Relaxed structures: Ca2Ag5Zn5

In Ca2Ag5Zn5, one Ca atom in 4 (next to 10 Ag and 8 Zn) was replaced by Sr or Y. All runs used one cell of 24 atoms, in which the atoms and the lattice relaxed.

Sr substituting for Ca (next to 10 Ag and 8 Zn) in Ca2Ag5Zn5 (Pmmm), 1 in 4, relaxed in r2SCAN:
{"group": "Fmmm", "cell": {"a": 8.932, "b": 10.69, "c": 19.148}, "sites": [["Ag", "8e", 0.25, 0.25, 0], ["Ag", "8i", 0, 0, 0.167], ["Ag", "8i", 0, 0, 0.331], ["Ag", "16m", 0, 0.2462, 0.0914], ["Ca", "4a", 0, 0, 0], ["Ca", "8c", 0, 0.25, 0.25], ["Sr", "4b", 0, 0, 0.5], ["Zn", "8d", 0.25, 0, 0.25], ["Zn", "32p", 0.2494, 0.1253, 0.3715]]}

Sr substituting for Ca (next to 10 Ag and 8 Zn) in Ca2Ag5Zn5 (Pmmm), 1 in 4, relaxed in PBEsol:
{"group": "Fmmm", "cell": {"a": 8.853, "b": 10.615, "c": 18.956}, "sites": [["Ag", "8e", 0.25, 0.25, 0], ["Ag", "8i", 0, 0, 0.1672], ["Ag", "8i", 0, 0, 0.3308], ["Ag", "16m", 0, 0.2462, 0.091], ["Ca", "4a", 0, 0, 0], ["Ca", "8c", 0, 0.25, 0.25], ["Sr", "4b", 0, 0, 0.5], ["Zn", "8d", 0.25, 0, 0.25], ["Zn", "32p", 0.2492, 0.1252, 0.3721]]}

Sr substituting for Ca (next to 10 Ag and 8 Zn) in Ca2Ag5Zn5 (Pmmm), 1 in 4, relaxed in r2SCAN+rVV10:
{"group": "Fmmm", "cell": {"a": 8.884, "b": 10.641, "c": 19.011}, "sites": [["Ag", "8e", 0.25, 0.25, 0], ["Ag", "8i", 0, 0, 0.1671], ["Ag", "8i", 0, 0, 0.331], ["Ag", "16m", 0, 0.2461, 0.0912], ["Ca", "4a", 0, 0, 0], ["Ca", "8c", 0, 0.25, 0.25], ["Sr", "4b", 0, 0, 0.5], ["Zn", "8d", 0.25, 0, 0.25], ["Zn", "32p", 0.2494, 0.1254, 0.3716]]}

Y substituting for Ca (next to 10 Ag and 8 Zn) in Ca2Ag5Zn5 (Pmmm), 1 in 4, relaxed in r2SCAN:
{"group": "Fmmm", "cell": {"a": 8.949, "b": 10.606, "c": 18.869}, "sites": [["Ag", "8e", 0.25, 0.25, 0], ["Ag", "8i", 0, 0, 0.1679], ["Ag", "8i", 0, 0, 0.3333], ["Ag", "16m", 0, 0.2491, 0.4101], ["Ca", "4a", 0, 0, 0], ["Ca", "8c", 0, 0.25, 0.25], ["Y", "4b", 0, 0, 0.5], ["Zn", "8d", 0.25, 0, 0.25], ["Zn", "32p", 0.2499, 0.1224, 0.1242]]}

Y substituting for Ca (next to 10 Ag and 8 Zn) in Ca2Ag5Zn5 (Pmmm), 1 in 4, relaxed in PBEsol:
{"group": "Fmmm", "cell": {"a": 8.884, "b": 10.52, "c": 18.691}, "sites": [["Ag", "8e", 0.25, 0.25, 0], ["Ag", "8i", 0, 0, 0.168], ["Ag", "8i", 0, 0, 0.3335], ["Ag", "16m", 0, 0.2488, 0.4105], ["Ca", "4a", 0, 0, 0], ["Ca", "8c", 0, 0.25, 0.25], ["Y", "4b", 0, 0, 0.5], ["Zn", "8d", 0.25, 0, 0.25], ["Zn", "32p", 0.2497, 0.1227, 0.1242]]}

Y substituting for Ca (next to 10 Ag and 8 Zn) in Ca2Ag5Zn5 (Pmmm), 1 in 4, relaxed in r2SCAN+rVV10:
{"group": "Fmmm", "cell": {"a": 8.905, "b": 10.546, "c": 18.76}, "sites": [["Ag", "8e", 0.25, 0.25, 0], ["Ag", "8i", 0, 0, 0.168], ["Ag", "8i", 0, 0, 0.3332], ["Ag", "16m", 0, 0.2491, 0.4103], ["Ca", "4a", 0, 0, 0], ["Ca", "8c", 0, 0.25, 0.25], ["Y", "4b", 0, 0, 0.5], ["Zn", "8d", 0.25, 0, 0.25], ["Zn", "32p", 0.2498, 0.1227, 0.1245]]}
